Trigonal MgLuPt2Al2 from first principles

This crystal was derived from MgLaPt2Al2 (P-3m1) by replacing La by Lu.

Our DFT code relaxed the cell in r2SCAN, with our DFT code's soft PAW datasets, plane waves to 500 eV, Gaussian smearing of 0.1 eV. A copy was also relaxed with PBEsol (our DFT code).

Computing times, on virtual CPUs of a shared AMD EPYC server
Method | k-points | One run
r2SCAN (our DFT code) | 9×9×5 | 25 s on 1 CPU
PBEsol (our DFT code) | 9×9×5 | 28 s on 1 CPU
r2SCAN+rVV10 (VASP) | 9×9×5 | not given
mBEEF (VASP) | 9×9×5 | not given
HSE06 (our DFT code) | 7×7×4 | 55 s on 2 CPUs
HSE12s+SOC (our DFT code) | 7×7×4 | 2.1 min on 8 CPUs
One run is the wall time to compute the 6-atom cell from scratch, at fixed geometry with those k-points, plus any analysis of its bands, orbitals and charges, which differs between methods.

A machine-learned potential finds that this structure, once disturbed, distorts and gains at least 68 meV per atom. The plasma energy is the unscreened one, from the bands' slopes on the Fermi surface, which was sampled on a fine grid of its own, and not on the k-mesh. It is not the plasmon's energy, which is shifted by transitions between bands. Among metals that have been measured, Drude fits to optical data mostly come within 10% of such values for simple and noble metals. They are up to about 40% lower for transition metals and their compounds, and lower still for strongly correlated ones. The mean over directions is a root mean square. Spin-orbit coupling can matter with Pt: in tests on metals with 5d elements, it lowered the plasma energy by 5% typically and 17% at most. The product ρλ of resistivity and mean free path follows from the Fermi surface alone, which was sampled on a fine grid of its own, and not on the k-mesh. It assumes one mean free path λ for all electrons, and gives neither ρ nor λ by itself. The smaller it is, the less resistivity a thin film's or wire's surfaces add. As a guide to real films it is rough: among metals that have been measured, fits to resistivity against thickness match it for some, and are larger for most, at times tenfold. The mean over directions is a harmonic one. Spin-orbit coupling can matter with Pt: in tests on W and Pt, it raised ρλ by 10 to 25%.

The crystal is trigonal (P-3m1). Its primitive cell in POSCAR format:
MgLuPt2Al2
1.0
4.3892 0 0
-2.1946 3.8012 0
0 0 6.305
Mg Al Lu Pt
1 2 1 2
Direct
0 0 0.5
0.3333 0.6667 0.6996
0.6667 0.3333 0.3004
0 0 0
0.3333 0.6667 0.2716
0.6667 0.3333 0.7284

Formation energy (eV/atom): r2SCAN gives −1.030, PBEsol gives −0.938
Volume per atom (Å³): r2SCAN gives 17.53, PBEsol gives 17.24
Drude plasma energy (mean over directions), in eV: r2SCAN gives 6.13, PBEsol gives 5.99
Resistivity times mean free path, ρλ (mean over directions), in 10⁻¹⁶ Ω m²: r2SCAN gives 10.8, PBEsol gives 10.5

It has no band gap in r2SCAN. It has none in HSE06 or HSE12s+SOC either.

At 0 K, PBEsol finds no imaginary vibration at the zone centre, though the machine-learned potential MACE-MPA-0 finds it unstable, with imaginary vibration in a supercell of 48 atoms (down to 31i cm⁻¹).